Relaxed structures: Ga2PBi

A uniaxial stress strained Ga2PBi along [0001]. Positive strain is tensile. Indices refer to the conventional cell of the ordered crystal (R3m). The atoms and the rest of the lattice relaxed, so that the only stress is the imposed one.

Ga2PBi (R3m), relaxed in PBE (VASP):
{"group": "R3m", "cell": {"a": 4.21, "c": 20.99}, "sites": [["Bi", "3a", 0, 0, 0.1234], ["Ga", "3a", 0, 0, 0.5116], ["Ga", "3a", 0, 0, 0.9902], ["P", "3a", 0, 0, 0.6248]]}

Ga2PBi (R3m), -1% uniaxial strain along [0001], relaxed in PBE (VASP):
{"group": "R3m", "cell": {"a": 4.22, "c": 20.781}, "sites": [["Bi", "3a", 0, 0, 0.8763], ["Ga", "3a", 0, 0, 0.01], ["Ga", "3a", 0, 0, 0.4888], ["P", "3a", 0, 0, 0.3748]]}

Ga2PBi (R3m), -2% uniaxial strain along [0001], relaxed in PBE (VASP):
{"group": "R3m", "cell": {"a": 4.23, "c": 20.571}, "sites": [["Bi", "3a", 0, 0, 0.8761], ["Ga", "3a", 0, 0, 0.0102], ["Ga", "3a", 0, 0, 0.4892], ["P", "3a", 0, 0, 0.3745]]}

Ga2PBi (R3m), -3% uniaxial strain along [0001], relaxed in PBE (VASP):
{"group": "R3m", "cell": {"a": 4.24, "c": 20.361}, "sites": [["Bi", "3a", 0, 0, 0.1242], ["Ga", "3a", 0, 0, 0.5104], ["Ga", "3a", 0, 0, 0.9896], ["P", "3a", 0, 0, 0.6259]]}

Ga2PBi (R3m), -3% uniaxial strain along [0001], other dimensions held, relaxed in PBE (VASP):
{"group": "R3m", "cell": {"a": 4.21, "c": 20.361}, "sites": [["Bi", "3a", 0, 0, 0.8761], ["Ga", "3a", 0, 0, 0.0104], ["Ga", "3a", 0, 0, 0.4894], ["P", "3a", 0, 0, 0.3741]]}
